Computed properties of WMoN2 (Pmn21)

The starting structure is that of MoN (P6_3/mmc), with 1/2 of the Mo replaced by W in one ordered arrangement.

Method
PBEsol: plane-wave DFT (VASP), gave the structure
PET-OMAD-S: machine-learned potential, relaxed for itself

Computing times, on virtual CPUs of a shared server
Method | k-points | One run
PBEsol (VASP) | 10×3×6 | 3.1 min on 6 CPUs
PET-OMAD-S | n/a | under 1 s on 1 CPU
One run is the wall time to compute the 16-atom cell from scratch, at fixed geometry with those k-points, plus any analysis of its bands, orbitals and charges, which differs between methods.

The density of states is a broadened average over interpolated bands, and can be 20% or more from the value at the Fermi level itself.

Structure
The crystal is orthorhombic, Pmn21 (No. 31), with a = 2.835 Å, b = 11.404 Å, c = 4.912 Å. Its sites are N 2a (0, 0.6216, 0.665), 2a (0, 0.8804, 0.335), 2a (0, 0.1194, 0.331), 2a (0, 0.3783, 0.669); Mo 2a (0, 0.5006, 0.000), 2a (0, 0.7478, 0.000); W 2a (0, 0.9993, 0.000), 2a (0, 0.2519, 0).

Stability
At 0 K, PET-OMAD-S finds no imaginary vibration in a supercell of 64 atoms.

Properties
Property | Method and value
Formation energy (eV/atom) | PBEsol gives −0.530, PET-OMAD-S gives −0.504
Bulk modulus (GPa) | PET-OMAD-S gives 358
Density of states within 0.4 eV of E_F (states/eV per atom) | PBEsol gives 0.36

Local-orbital PBEsol in the program SIESTA disagrees on the formation energy, giving −0.731 eV/atom.